Relaxed structures: Sr3Bi2O

Films of Sr3Bi2O with (110) faces were cut to different thicknesses. Each has the bulk's composition, and bare surfaces. Indices refer to the conventional cell of the ordered crystal (Cmcm). The in-plane lattice was held at the bulk's, and all atoms relaxed.

Sr3Bi2O (Cmcm), relaxed in PBEsol:
{"group": "Cmcm", "cell": {"a": 3.816, "b": 25.633, "c": 7.37}, "sites": [["Bi", "4c", 0, 0.0017, 0.75], ["Bi", "4c", 0, 0.181, 0.25], ["O", "4c", 0, 0.3513, 0.25], ["Sr", "4c", 0, 0.2049, 0.75], ["Sr", "8f", 0, 0.4054, 0.0011]]}

Sr3Bi2O (Cmcm), relaxed in r2SCAN+D3(BJ):
{"group": "Cmcm", "cell": {"a": 3.843, "b": 25.677, "c": 7.41}, "sites": [["Bi", "4c", 0, 0.0018, 0.75], ["Bi", "4c", 0, 0.181, 0.25], ["O", "4c", 0, 0.3512, 0.25], ["Sr", "4c", 0, 0.2053, 0.75], ["Sr", "8f", 0, 0.4054, 0.0009]]}

The (110) surface of Sr3Bi2O (Cmcm), 3.8 Å film, relaxed in r2SCAN:
12
Lattice="7.4729 0 0 0 13.0441 0 0 0 16.0596" pbc="T T F"
Sr 5.605 6.358 6.527
Bi 1.868 6.938 6.511
O 5.605 8.576 6.681
Sr 3.741 9.671 7.156
Sr 7.468 9.671 7.156
Bi 1.868 12.521 7.897
Bi 5.605 12.437 8.163
Sr 0.005 2.243 8.903
Sr 3.731 2.243 8.903
O 1.868 3.338 9.378
Bi 5.605 4.976 9.549
Sr 1.868 5.556 9.532

The (110) surface of Sr3Bi2O (Cmcm), 3.8 Å film, relaxed in PBEsol:
12
Lattice="7.37 0 0 0 12.957 0 0 0 16.0596" pbc="T T F"
Sr 5.528 6.315 6.519
Bi 1.843 6.875 6.545
O 5.528 8.515 6.707
Sr 0.003 9.589 7.22
Sr 3.682 9.589 7.22
Bi 1.843 12.446 7.895
Bi 5.528 12.345 8.164
Sr 3.688 2.245 8.84
Sr 7.367 2.245 8.84
O 1.843 3.32 9.353
Bi 5.528 4.959 9.515
Sr 1.843 5.52 9.54

The (110) surface of Sr3Bi2O (Cmcm), 3.8 Å film, relaxed in r2SCAN+D3(BJ):
12
Lattice="7.4102 0 0 0 12.9841 0 0 0 16.0596" pbc="T T F"
Sr 5.558 6.306 6.496
Bi 1.853 6.865 6.512
O 5.558 8.524 6.644
Sr 0 9.612 7.154
Sr 3.705 9.612 7.154
Bi 1.853 12.467 7.896
Bi 5.558 12.376 8.164
Sr 0 2.247 8.905
Sr 3.706 2.247 8.905
O 1.853 3.335 9.415
Bi 5.558 4.994 9.548
Sr 1.853 5.553 9.564

The (110) surface of Sr3Bi2O (Cmcm), 7.5 Å film, relaxed in r2SCAN:
24
Lattice="7.4729 0 0 0 13.0441 0 0 0 19.8333" pbc="T T F"
Sr 0.041 1.924 6.525
Sr 3.695 1.924 6.525
O 1.868 3.178 6.607
Sr 5.605 7.3 7.626
Bi 5.605 12.347 7.614
Bi 1.868 12.438 7.727
Bi 1.868 7.77 7.97
Sr 1.868 4.456 8.556
Bi 5.605 4.004 8.728
O 5.605 8.554 9.47
Sr 3.789 10.11 9.505
Sr 7.421 10.11 9.505
Sr 0.052 1.239 10.329
Sr 3.684 1.239 10.329
O 1.868 2.795 10.363
Bi 1.868 7.345 11.106
Sr 5.605 6.893 11.278
Bi 5.605 3.578 11.863
Bi 5.605 11.955 12.106
Sr 1.868 4.048 12.207
Bi 1.868 12.046 12.219
O 5.605 8.171 13.226
Sr 3.778 9.424 13.308
Sr 7.432 9.424 13.308

The (110) surface of Sr3Bi2O (Cmcm), 7.5 Å film, relaxed in PBEsol:
24
Lattice="7.37 0 0 0 12.957 0 0 0 19.8333" pbc="T T F"
Sr 0.029 1.897 6.553
Sr 3.656 1.897 6.553
O 1.843 3.141 6.637
Sr 5.528 7.238 7.648
Bi 5.528 12.269 7.702
Bi 1.843 12.347 7.776
Bi 1.843 7.72 7.98
Sr 1.843 4.426 8.557
Bi 5.528 3.971 8.744
O 5.528 8.48 9.48
Sr 3.732 10.025 9.524
Sr 7.323 10.025 9.524
Sr 0.047 1.248 10.309
Sr 3.638 1.248 10.309
O 1.843 2.793 10.353
Bi 1.843 7.302 11.089
Sr 5.528 6.847 11.276
Bi 5.528 3.553 11.854
Bi 5.528 11.883 12.057
Bi 1.843 11.961 12.131
Sr 1.843 4.035 12.185
O 5.528 8.132 13.196
Sr 3.714 9.376 13.281
Sr 7.341 9.376 13.281

The (110) surface of Sr3Bi2O (Cmcm), 7.5 Å film, relaxed in r2SCAN+D3(BJ):
24
Lattice="7.4102 0 0 0 12.9841 0 0 0 19.8333" pbc="T T F"
Sr 0.033 1.93 6.516
Sr 3.673 1.93 6.516
O 1.853 3.187 6.597
Sr 5.558 7.294 7.629
Bi 5.558 12.273 7.587
Bi 1.853 12.379 7.704
Bi 1.853 7.753 7.975
Sr 1.853 4.447 8.559
Bi 5.558 3.994 8.732
O 5.558 8.523 9.489
Sr 3.752 10.079 9.531
Sr 7.363 10.079 9.531
Sr 0.047 1.218 10.302
Sr 3.658 1.218 10.302
O 1.853 2.773 10.345
Bi 1.853 7.303 11.102
Sr 5.558 6.849 11.274
Bi 5.558 3.544 11.858
Bi 5.558 11.901 12.129
Sr 1.853 4.002 12.204
Bi 1.853 12.007 12.246
O 5.558 8.11 13.237
Sr 3.738 9.366 13.318
Sr 7.378 9.366 13.318

The (110) surface of Sr3Bi2O (Cmcm), 11.3 Å film, relaxed in r2SCAN:
36
Lattice="7.4729 0 0 0 13.0441 0 0 0 23.607" pbc="T T F"
Sr 0.012 1.773 6.658
Sr 3.725 1.773 6.658
O 1.868 2.937 6.738
Sr 5.605 7.046 7.298
Bi 1.868 7.646 7.495
Bi 5.605 12.446 8.275
Bi 5.605 3.932 8.455
Bi 1.868 12.528 8.479
Sr 1.868 4.458 8.565
O 5.605 8.276 9.205
Sr 3.775 9.778 9.283
Sr 7.434 9.778 9.283
Sr 3.753 1.7 10.467
Sr 7.457 1.7 10.467
O 1.868 3.051 10.586
Bi 1.868 7.249 10.688
Sr 5.605 6.546 10.961
Bi 5.605 11.851 11.805
Bi 1.868 11.976 11.802
Sr 1.868 4.238 12.646
Bi 5.605 3.535 12.919
O 5.605 7.732 13.021
Sr 0.016 9.084 13.14
Sr 3.72 9.084 13.14
Sr 0.039 1.005 14.323
Sr 3.698 1.005 14.323
O 1.868 2.507 14.402
Sr 5.605 6.326 15.042
Bi 5.605 11.3 15.128
Bi 1.868 6.852 15.152
Bi 1.868 11.382 15.332
Bi 5.605 3.137 16.112
Sr 1.868 3.737 16.309
O 5.605 7.847 16.869
Sr 3.748 9.01 16.949
Sr 7.461 9.01 16.949

The (110) surface of Sr3Bi2O (Cmcm), 11.3 Å film, relaxed in PBEsol:
36
Lattice="7.37 0 0 0 12.957 0 0 0 23.607" pbc="T T F"
Sr 0.008 1.762 6.688
Sr 3.677 1.762 6.688
O 1.843 2.932 6.78
Sr 5.528 6.997 7.342
Bi 1.843 7.592 7.551
Bi 5.528 12.374 8.364
Bi 5.528 3.901 8.508
Bi 1.843 12.452 8.49
Sr 1.843 4.428 8.598
O 5.528 8.221 9.229
Sr 3.715 9.709 9.323
Sr 7.34 9.709 9.323
Sr 3.704 1.693 10.478
Sr 7.351 1.693 10.478
O 1.843 3.041 10.596
Bi 1.843 7.192 10.72
Sr 5.528 6.502 10.97
Bi 5.528 11.778 11.787
Bi 1.843 11.891 11.82
Sr 1.843 4.21 12.637
Bi 5.528 3.519 12.887
O 5.528 7.671 13.011
Sr 0.019 9.019 13.129
Sr 3.666 9.019 13.129
Sr 0.03 1.002 14.284
Sr 3.655 1.002 14.284
O 1.843 2.491 14.378
Sr 5.528 6.283 15.009
Bi 1.843 6.81 15.099
Bi 5.528 11.217 15.117
Bi 1.843 11.295 15.243
Bi 5.528 3.12 16.056
Sr 1.843 3.715 16.265
O 5.528 7.78 16.827
Sr 3.693 8.949 16.919
Sr 7.362 8.949 16.919

The (110) surface of Sr3Bi2O (Cmcm), 11.3 Å film, relaxed in r2SCAN+D3(BJ):
36
Lattice="7.4102 0 0 0 12.9841 0 0 0 23.607" pbc="T T F"
Sr 0.005 1.77 6.659
Sr 3.7 1.77 6.659
O 1.853 2.94 6.735
Sr 5.558 7.027 7.309
Bi 1.853 7.621 7.508
Bi 5.558 12.387 8.294
Bi 5.558 3.922 8.474
Bi 1.853 12.478 8.48
Sr 1.853 4.444 8.574
O 5.558 8.239 9.225
Sr 3.737 9.738 9.312
Sr 7.378 9.738 9.312
Sr 3.728 1.696 10.47
Sr 7.387 1.696 10.47
O 1.853 3.044 10.589
Bi 1.853 7.208 10.697
Sr 5.558 6.503 10.964
Bi 5.558 11.797 11.801
Bi 1.853 11.921 11.806
Sr 1.853 4.231 12.643
Bi 5.558 3.526 12.91
O 5.558 7.69 13.018
Sr 0.023 9.038 13.137
Sr 3.682 9.038 13.137
Sr 0.032 0.996 14.294
Sr 3.673 0.996 14.294
O 1.853 2.494 14.382
Sr 5.558 6.29 15.033
Bi 1.853 6.812 15.133
Bi 5.558 11.24 15.127
Bi 1.853 11.331 15.313
Bi 5.558 3.113 16.099
Sr 1.853 3.707 16.298
O 5.558 7.794 16.872
Sr 3.71 8.963 16.947
Sr 7.405 8.963 16.947
